Computed properties of YPt2Sb (P63/mmc)

YPt2Sb was derived from YPd2Sb (P63/mmc) by replacing Pd by Pt.

The geometry is from r2SCAN (VASP, 500 eV cutoff) under symmetry constraints. Single-point runs followed with the hybrid HSE06 (VASP). Values from PBEsol (VASP) and the machine-learned potential PET-OMat-S follow a separate relaxation.

Computing times, on virtual CPUs of a shared Intel Xeon server
Method | k-points | One run
r2SCAN (VASP) | 10×10×5 | not given
r2SCAN (GPAW) | 10×10×5 | 2.9 min on 8 CPUs
PBEsol (VASP) | 10×10×5 | not given
MS0 (VASP) | 10×10×5 | not given
HSE06 (VASP) | 10×10×6 | not given
PET-OMat-S | n/a | under 1 s on 1 CPU
One run is the wall time to compute the 8-atom cell from scratch, at fixed geometry with those k-points, plus any analysis of its bands, orbitals and charges, which differs between methods. HSE06 (VASP) takes its exact exchange from every second k-point along each axis.

HSE06 tends to make a metal's bands too wide and its moments too large, so a GGA is often nearer to measurement. The density of states is a broadened average over interpolated bands, and can be 20% or more from the value at the Fermi level itself.

The crystal is hexagonal (P63/mmc). Its primitive cell in POSCAR format:
YPt2Sb
1.0
4.5334 0 0
-2.2667 3.926 0
0 0 9.1261
Y Pt Sb
2 4 2
Direct
0.3333 0.6667 0.25
0.6667 0.3333 0.75
0.3333 0.6667 0.591
0.6667 0.3333 0.409
0.6667 0.3333 0.091
0.3333 0.6667 0.909
0 0 0
0 0 0.5

Method | Formation energy (eV/atom) | Volume per atom (Å³) | Bulk modulus (GPa) | Density of states at E_F (states/eV per atom)
r2SCAN | −1.045 | 20.30 | n/a | 0.65
HSE06 | n/a | n/a | n/a | 0.56
PBEsol | −0.962 | 19.84 | n/a | 0.64
PET-OMat-S | −0.952 | 20.62 | 118 | n/a

It has no band gap in r2SCAN. It has none in HSE06 either.

At 0 K, PET-OMat-S finds no imaginary vibration in a supercell of 32 atoms.